Relaxed structures: CdSn3Se4

One point defect at a time was put into CdSn3Se4: Se vacancy (next to 3 Cd and 3 Sn); Cu interstitial. The perfect cell has 32 atoms. Its lattice was held, and the atoms relaxed.

A neutral Se vacancy (next to 3 Cd and 3 Sn) in CdSn3Se4 (R-3m), 32-atom cell, relaxed in r2SCAN:
{"group": "R3m", "cell": {"a": 8.425, "c": 40.957}, "sites": [["Cd", "3a", 0, 0, 0.0055], ["Cd", "9b", 0.1814, 0.3628, 0.3315], ["Se", "3a", 0, 0, 0.1268], ["Se", "3a", 0, 0, 0.6245], ["Se", "3a", 0, 0, 0.8785], ["Se", "9b", 0.0057, 0.5028, 0.1227], ["Se", "9b", 0.0075, 0.5037, 0.3707], ["Se", "9b", 0.1669, 0.3338, 0.2092], ["Se", "9b", 0.1719, 0.3438, 0.965], ["Sn", "3a", 0, 0, 0.2569], ["Sn", "3a", 0, 0, 0.5022], ["Sn", "3a", 0, 0, 0.7476], ["Sn", "9b", 0.1723, 0.3445, 0.5849], ["Sn", "9b", 0.1749, 0.3499, 0.8326], ["Sn", "9b", 0.195, 0.3901, 0.0792]]}

A neutral Se vacancy (next to 3 Cd and 3 Sn) in CdSn3Se4 (R-3m), 32-atom cell, relaxed in PBEsol:
{"group": "R3m", "cell": {"a": 8.343, "c": 40.37}, "sites": [["Cd", "3a", 0, 0, 0.9991], ["Cd", "9b", 0.011, 0.5055, 0.0001], ["Se", "3a", 0, 0, 0.1257], ["Se", "3a", 0, 0, 0.3728], ["Se", "3a", 0, 0, 0.8809], ["Se", "9b", 0.0003, 0.5001, 0.1233], ["Se", "9b", 0.0064, 0.5032, 0.3685], ["Se", "9b", 0.1673, 0.3346, 0.9613], ["Se", "9b", 0.1674, 0.3349, 0.2092], ["Sn", "3a", 0, 0, 0.2511], ["Sn", "3a", 0, 0, 0.4987], ["Sn", "3a", 0, 0, 0.7462], ["Sn", "9b", 0.0034, 0.5017, 0.7478], ["Sn", "9b", 0.0049, 0.5025, 0.501], ["Sn", "9b", 0.0211, 0.5105, 0.2544]]}

A neutral Cu interstitial in CdSn3Se4 (R-3m), 32-atom cell, relaxed in r2SCAN:
{"group": "R3m", "cell": {"a": 8.425, "c": 40.957}, "sites": [["Cd", "3a", 0, 0, 0.9935], ["Cd", "9b", 0.0227, 0.5113, 0.9925], ["Cu", "3a", 0, 0, 0.6823], ["Se", "3a", 0, 0, 0.1183], ["Se", "3a", 0, 0, 0.366], ["Se", "3a", 0, 0, 0.6215], ["Se", "3a", 0, 0, 0.87], ["Se", "9b", 0.0005, 0.5003, 0.8704], ["Se", "9b", 0.0014, 0.5007, 0.6221], ["Se", "9b", 0.0042, 0.5021, 0.1192], ["Se", "9b", 0.1678, 0.3356, 0.6988], ["Sn", "3a", 0, 0, 0.2454], ["Sn", "3a", 0, 0, 0.4956], ["Sn", "3a", 0, 0, 0.7497], ["Sn", "9b", 0.0018, 0.5009, 0.7424], ["Sn", "9b", 0.1674, 0.3348, 0.5791], ["Sn", "9b", 0.1677, 0.3354, 0.8282]]}

A neutral Cu interstitial in CdSn3Se4 (R-3m), 32-atom cell, relaxed in PBEsol:
{"group": "R3m", "cell": {"a": 8.343, "c": 40.37}, "sites": [["Cd", "3a", 0, 0, 0.0062], ["Cd", "9b", 0.1781, 0.3562, 0.3409], ["Cu", "3a", 0, 0, 0.3193], ["Se", "3a", 0, 0, 0.1304], ["Se", "3a", 0, 0, 0.3797], ["Se", "3a", 0, 0, 0.6335], ["Se", "3a", 0, 0, 0.8815], ["Se", "9b", 0.0005, 0.5002, 0.6343], ["Se", "9b", 0.1674, 0.3348, 0.4628], ["Se", "9b", 0.168, 0.3359, 0.7109], ["Se", "9b", 0.1698, 0.3395, 0.214], ["Sn", "3a", 0, 0, 0.2513], ["Sn", "3a", 0, 0, 0.5043], ["Sn", "3a", 0, 0, 0.7541], ["Sn", "9b", 0.002, 0.501, 0.5053], ["Sn", "9b", 0.0024, 0.5012, 0.7543], ["Sn", "9b", 0.1671, 0.3342, 0.5908]]}
